Relaxed structures: CaO

Hydrostatic pressure was applied to CaO. The atoms and the lattice relaxed at each pressure.

CaO (Fm-3m), at 4 GPa, relaxed in PBEsol (Quantum ESPRESSO):
{"group": "Fm-3m", "cell": {"a": 4.718}, "sites": [["Ca", "4a", 0, 0, 0], ["O", "4b", 0, 0, 0.5]]}

CaO (Fm-3m), at 4 GPa, relaxed in LDA (VASP):
{"group": "Fm-3m", "cell": {"a": 4.664}, "sites": [["Ca", "4a", 0, 0, 0], ["O", "4b", 0, 0, 0.5]]}

CaO (Fm-3m), at 8 GPa, relaxed in PBEsol (Quantum ESPRESSO):
{"group": "Fm-3m", "cell": {"a": 4.673}, "sites": [["Ca", "4a", 0, 0, 0], ["O", "4b", 0, 0, 0.5]]}

CaO (Fm-3m), at 8 GPa, relaxed in LDA (VASP):
{"group": "Fm-3m", "cell": {"a": 4.624}, "sites": [["Ca", "4a", 0, 0, 0], ["O", "4b", 0, 0, 0.5]]}

CaO (Fm-3m), at 12 GPa, relaxed in PBEsol (Quantum ESPRESSO):
{"group": "Fm-3m", "cell": {"a": 4.634}, "sites": [["Ca", "4a", 0, 0, 0], ["O", "4b", 0, 0, 0.5]]}

CaO (Fm-3m), at 12 GPa, relaxed in LDA (VASP):
{"group": "Fm-3m", "cell": {"a": 4.588}, "sites": [["Ca", "4a", 0, 0, 0], ["O", "4b", 0, 0, 0.5]]}

CaO (Fm-3m), at 16 GPa, relaxed in PBEsol (Quantum ESPRESSO):
{"group": "Fm-3m", "cell": {"a": 4.598}, "sites": [["Ca", "4a", 0, 0, 0], ["O", "4b", 0, 0, 0.5]]}

CaO (Fm-3m), at 16 GPa, relaxed in LDA (VASP):
{"group": "Fm-3m", "cell": {"a": 4.556}, "sites": [["Ca", "4a", 0, 0, 0], ["O", "4b", 0, 0, 0.5]]}

CaO (Fm-3m), at 16 GPa, relaxed in r2SCAN (VASP):
{"group": "Fm-3m", "cell": {"a": 4.638}, "sites": [["Ca", "4a", 0, 0, 0], ["O", "4b", 0, 0, 0.5]]}
